Computed properties of TiAuAl (P-6m2)

This crystal was modelled from TiAuAl (F-43m) by relaxing it anew from a structure of space group P-6m2.

VASP relaxed the cell in r2SCAN, with PBE PAW potentials (Al, Ti_sv, Au), a 450 eV cutoff, Gaussian smearing of 0.1 eV. That geometry also served for the hybrid HSE06 (VASP) and RPA@r2SCAN (VASP). A copy was also relaxed with PBEsol (VASP).

Computing times, on virtual CPUs of a shared Intel Xeon server
Method | k-points | One run
r2SCAN (VASP) | 10×10×13 | not given
r2SCAN (GPAW) | 10×10×13 | 79 s on 2 CPUs
PBEsol (VASP) | 10×10×13 | not given
rSCAN (VASP) | 10×10×13 | not given
HSE06 (VASP) | 10×10×12 | not given
RPA@r2SCAN (VASP) | n/a | not given
PBEsol+DMFT (w2dynamics) | 20×16×16 | not given
One run is the wall time to compute the 3-atom cell from scratch, at fixed geometry with those k-points, plus any analysis of its bands, orbitals and charges, which differs between methods. HSE06 (VASP) takes its exact exchange from every second k-point along each axis. The RPA's time for a cell covers about twenty starts of its program, on the primitive cell and several k-meshes, which count as one run. DMFT's k-points and times are for primitive cells, which can have fewer atoms, and one run covers its bands and all the iterations of its loop.

The RPA's numerical error is about 5 meV per atom in a crystal with a clear gap and 15 in one without, or at times three times that, so it doesn't resolve smaller differences. The Fermi velocity is from interpolated bands, which at times puts it 10 to 20% too low. HSE06 tends to make a metal's bands too wide and its moments too large, so a GGA is often nearer to measurement. The density of states is a broadened average over interpolated bands, and can be 20% or more from the value at the Fermi level itself.

Property | Method and value
Formation energy (eV/atom) | r2SCAN gives −0.512, PBEsol gives −0.497, RPA@r2SCAN gives −0.467
Volume per atom (Å³) | r2SCAN gives 16.50, PBEsol gives 16.21
Density of states at E_F (states/eV per atom) | r2SCAN gives 0.70, HSE06 gives 0.43, PBEsol gives 0.81
Mean Fermi velocity (10⁵ m/s) | r2SCAN gives 3.4, HSE06 gives 5.5, PBEsol gives 3.0

It has no band gap in r2SCAN, and the states at the Fermi level are mainly Ti d. It has none in HSE06 either. The force field EAM disagrees on the volume per atom, giving 17.99 Å³. Dynamical mean-field theory (PBEsol+DMFT in w2dynamics; U = 3.7 eV and J = 0.57 eV on Ti d) describes the paramagnet at 600 K. Such results depend on U and J. The paramagnet is a Fermi liquid. It has a mass enhancement of 1.3 and no large unscreened d moment.

A sample of this composition has been made, with a cell that fits P63/mmc (quoted by Heletta et al., 2019).

At 0 K, the machine-learned potential MACE-MPA-0 finds no imaginary vibration in a supercell of 48 atoms. In r2SCAN another structure, of space group F-43m, lies 14 meV/atom lower.

The crystal is hexagonal (P-6m2). Its primitive cell in fractional coordinates:
a, b, c = 4.367, 4.367, 2.998 Å; α, β, γ = 90°, 90°, 120°
Al 0.6667 0.3333 0.5
Ti 0 0 0
Au 0.3333 0.6667 0.5